Relaxed structures: CdZn3Se2Te2

One point defect at a time was put into CdZn3Se2Te2: Se vacancy (next to 4 Zn); Te-on-Cd antisite. The perfect cell has 32 atoms. Its lattice was held, and the atoms relaxed.

A neutral Se vacancy (next to 4 Zn) in CdZn3Se2Te2 (R3m), 32-atom cell, relaxed in HSE06:
31
Lattice="-4.2686 7.3934 0 -8.5372 0 0 4.2686 -2.4645 13.9373" pbc="T T T"
Te -6.394 1.177 0.875
Te -2.143 1.177 0.875
Te -8.537 4.841 0.941
Te -4.268 4.891 0.903
Zn -4.268 2.412 1.834
Zn -8.537 2.329 1.931
Zn -10.664 6.115 1.863
Zn -6.41 6.115 1.863
Te -4.268 2.442 4.472
Te -10.668 6.064 4.51
Te -6.405 6.064 4.51
Te -8.537 2.067 4.606
Zn -4.268 -0.031 5.335
Zn -6.527 3.568 5.331
Zn -2.01 3.568 5.331
Zn 0 -0.539 6.011
Se -6.41 3.776 7.813
Se -2.127 3.776 7.813
Se -4.268 0.034 7.863
Zn -4.268 5.475 8.142
Zn -8.537 4.81 8.64
Zn -5.951 1.601 8.738
Zn -2.586 1.601 8.738
Se -4.268 5.024 10.803
Se -6.393 1.295 11.084
Se -2.143 1.295 11.084
Se -8.537 5 11.069
Cd -2.064 -1.229 11.978
Cd 2.064 -1.229 11.978
Cd -4.268 2.631 12.048
Cd 0 2.555 12.028

A neutral Se vacancy (next to 4 Zn) in CdZn3Se2Te2 (R3m), 32-atom cell, relaxed in PBEsol:
31
Lattice="-4.2168 7.3037 0 -8.4336 0 0 4.2168 -2.4346 13.7744" pbc="T T T"
Te -6.314 1.157 0.874
Te -2.119 1.157 0.874
Te -8.433 4.769 0.941
Te -4.216 4.829 0.898
Zn -4.216 2.383 1.82
Zn -10.533 6.034 1.846
Zn -6.334 6.034 1.846
Zn -8.433 2.289 1.922
Te -4.216 2.417 4.426
Te -10.55 5.992 4.462
Te -6.317 5.992 4.462
Te -8.433 2.016 4.572
Zn -4.216 -0.035 5.26
Zn -6.451 3.523 5.271
Zn -1.982 3.523 5.271
Zn 0 -0.514 5.964
Se -6.316 3.755 7.72
Se -2.117 3.755 7.72
Se -4.216 0.022 7.753
Zn -4.216 5.401 8.029
Zn -8.433 4.786 8.525
Zn -5.875 1.584 8.628
Zn -2.557 1.584 8.628
Se -4.216 4.958 10.638
Se -8.433 4.952 10.933
Se -6.32 1.273 10.95
Se -2.113 1.273 10.95
Cd -2.026 -1.222 11.846
Cd 2.026 -1.222 11.846
Cd 0 2.533 11.886
Cd -4.216 2.598 11.902

A neutral Se vacancy (next to 4 Zn) in CdZn3Se2Te2 (R3m), 32-atom cell, relaxed in r2SCAN:
31
Lattice="-4.2484 7.3585 0 -8.4968 0 0 4.2484 -2.4528 13.8815" pbc="T T T"
Te -6.363 1.164 0.883
Te -2.133 1.164 0.883
Te -8.496 4.809 0.947
Te -4.248 4.86 0.908
Zn -4.248 2.394 1.836
Zn -8.496 2.31 1.938
Zn -10.613 6.077 1.865
Zn -6.38 6.077 1.865
Te -4.248 2.428 4.46
Te -10.622 6.033 4.498
Te -6.371 6.033 4.498
Te -8.496 2.052 4.602
Zn -4.248 -0.037 5.31
Zn -6.495 3.55 5.312
Zn -2.001 3.55 5.312
Zn 0 -0.536 6.009
Se -4.248 0.03 7.822
Se -6.374 3.765 7.778
Se -2.122 3.765 7.778
Zn -4.248 5.457 8.097
Zn -8.496 4.796 8.595
Zn -5.914 1.598 8.693
Zn -2.582 1.598 8.693
Se -4.248 5.01 10.729
Se -6.364 1.291 11.021
Se -2.132 1.291 11.021
Se -8.496 4.984 11.01
Cd -2.05 -1.221 11.934
Cd 2.05 -1.221 11.934
Cd 0 2.549 11.98
Cd -4.248 2.63 11.995

A neutral Te-on-Cd antisite in CdZn3Se2Te2 (R3m), 32-atom cell, relaxed in HSE06:
32
Lattice="-4.2686 7.3934 0 -8.5372 0 0 4.2686 -2.4645 13.9373" pbc="T T T"
Te -6.418 1.263 0.864
Te -2.143 1.264 0.863
Te -8.552 4.953 0.926
Te -4.282 4.923 1.211
Zn -8.549 2.458 1.841
Zn -4.281 2.4 1.91
Zn -10.633 6.249 1.887
Zn -6.47 6.249 1.885
Te -8.551 2.517 4.48
Te -4.282 2.463 4.532
Te -10.685 6.212 4.523
Te -6.417 6.212 4.522
Zn -0.014 0.067 5.44
Zn -6.408 3.735 5.417
Zn -2.156 3.735 5.417
Zn -4.282 0.024 5.469
Se -4.282 0.116 7.904
Se -0.014 0.077 7.904
Se -6.425 3.787 7.87
Se -2.14 3.787 7.871
Zn -6.438 1.354 8.537
Zn -2.128 1.354 8.538
Zn -4.282 4.954 8.589
Zn -8.551 5.088 8.636
Se -6.234 1.154 11.017
Se -2.332 1.155 11.017
Se -8.551 4.733 10.987
Se -4.283 5.042 11.047
Cd 2.274 -1.347 11.949
Cd -2.303 -1.345 11.95
Cd -4.284 2.65 12.056
Te -0.014 1.599 12.352

A neutral Te-on-Cd antisite in CdZn3Se2Te2 (R3m), 32-atom cell, relaxed in PBEsol:
32
Lattice="-4.2168 7.3037 0 -8.4336 0 0 4.2168 -2.4346 13.7744" pbc="T T T"
Te -6.342 1.261 0.841
Te -2.116 1.259 0.84
Te -8.446 4.901 0.927
Te -4.227 4.874 1.226
Zn -8.447 2.432 1.819
Zn -4.229 2.369 1.886
Zn -10.497 6.193 1.869
Zn -6.392 6.19 1.867
Te -8.447 2.492 4.425
Te -4.23 2.42 4.479
Te -10.559 6.139 4.475
Te -6.335 6.139 4.474
Zn -6.325 3.688 5.346
Zn -2.136 3.688 5.346
Zn -4.23 0.015 5.418
Zn -0.014 0.075 5.38
Se -4.231 0.119 7.827
Se -0.014 0.083 7.817
Se -6.349 3.751 7.773
Se -2.112 3.751 7.773
Zn -6.363 1.349 8.439
Zn -2.1 1.349 8.439
Zn -4.231 4.899 8.477
Zn -8.447 5.031 8.531
Se -8.448 4.561 10.848
Se -6.121 1.13 10.882
Se -2.345 1.128 10.881
Se -4.231 5.021 10.906
Cd -2.315 -1.351 11.798
Cd 2.287 -1.35 11.798
Cd -4.231 2.658 11.924
Te -0.016 1.536 12.23

A neutral Te-on-Cd antisite in CdZn3Se2Te2 (R3m), 32-atom cell, relaxed in r2SCAN:
32
Lattice="-4.2484 7.3585 0 -8.4968 0 0 4.2484 -2.4528 13.8815" pbc="T T T"
Te -6.39 1.254 0.868
Te -2.133 1.255 0.867
Te -8.51 4.928 0.935
Te -4.262 4.901 1.23
Zn -8.51 2.443 1.842
Zn -4.261 2.384 1.911
Zn -10.581 6.22 1.89
Zn -6.439 6.22 1.889
Te -4.262 2.445 4.519
Te -8.51 2.507 4.466
Te -10.636 6.182 4.513
Te -6.385 6.183 4.512
Zn -0.014 0.07 5.422
Zn -6.375 3.715 5.393
Zn -2.149 3.715 5.394
Zn -4.262 0.02 5.451
Se -6.394 3.774 7.832
Se -2.131 3.773 7.832
Se -4.263 0.118 7.87
Se -0.014 0.082 7.872
Zn -6.407 1.354 8.498
Zn -2.118 1.354 8.498
Zn -4.262 4.934 8.544
Zn -8.511 5.069 8.587
Se -8.511 4.68 10.919
Se -2.341 1.149 10.955
Se -6.184 1.15 10.955
Se -4.262 5.036 10.984
Cd -2.305 -1.346 11.901
Cd 2.278 -1.345 11.9
Cd -4.262 2.66 12.014
Te -0.014 1.575 12.311
